Ta4VS8 (Cm)

This crystal was built from V5S8 (C2/m) by replacing 80% of the V by Ta in an ordered pattern.

Method
VASP relaxed the cell in r2SCAN, with PBE PAW potentials (S, V_sv, Ta_pv), a 500 eV cutoff, Gaussian smearing of 0.1 eV. A copy was also relaxed with PBEsol (VASP) and the machine-learned potential PET-OMat-S.

Computing times, on virtual CPUs of a shared Intel Xeon server
Method | k-points | One run
r2SCAN (VASP) | 7×7×6 | not given
PBEsol (VASP) | 7×7×6 | not given
PET-OMat-S | n/a | under 1 s on 1 CPU
PBEsol+DMFT (w2dynamics) | 6×6×6 | 13 min on 8 CPUs
One run is the wall time to compute the 13-atom cell from scratch, at fixed geometry with those k-points, plus any analysis of its bands, orbitals and charges, which differs between methods. DMFT's k-points and times are for primitive cells, which can have fewer atoms, and one run covers its bands and all the iterations of its loop.

The formation energy's elemental references include the S8 molecule. The density of states is a broadened average over interpolated bands, and can be 20% or more from the value at the Fermi level itself. The spins were started parallel, and another order may lie lower.

Structure
Monoclinic, Cm (No. 8), with a = 11.520 Å, b = 6.989 Å, c = 8.213 Å, β = 133.0°
S 2a (0.0193, 0, 0.329), 2a (0.9673, 0, 0.671), 2a (0.4324, 0, 0.663), 2a (0.5428, 0, 0.325), 4b (0.2140, 0.245, 0.171), 4b (0.3009, 0.248, 0.828)
Ta 2a (0.0024, 0, 0.013), 4b (0.0157, 0.289, 0.529), 2a (0.7198, 0, 0.947)
V 2a (0.2547, 0, 0.996)

Properties
Property | Method and value
Band gap (eV) | r2SCAN gives 0.11, PBEsol gives 0.00
Formation energy (eV/atom) | r2SCAN gives −1.175, PBEsol gives −1.049, PET-OMat-S gives −0.990
Spin moment per atom (μB) | r2SCAN gives 0.23, PBEsol gives 0.08
Volume per atom (Å³) | r2SCAN gives 18.59, PBEsol gives 17.57, PET-OMat-S gives 18.43
Density of states within 0.4 eV of E_F (states/eV per atom) | PBEsol gives 0.60

The r2SCAN gap is so narrow that the bands may be crossed or inverted. Dynamical mean-field theory (PBEsol+DMFT in w2dynamics; U = 4.9 eV and J = 0.64 eV on V d; a static U of 3 eV on S p) describes the paramagnet at 600 K. Such results depend on U and J, and some true Mott insulators stay metals. The paramagnet is a metal whose carriers scatter off the localised d electrons of V, so no mass enhancement is given. It has unscreened d moments of up to 2.5 μB.

Stability
At 0 K, PET-OMat-S finds it unstable against strain.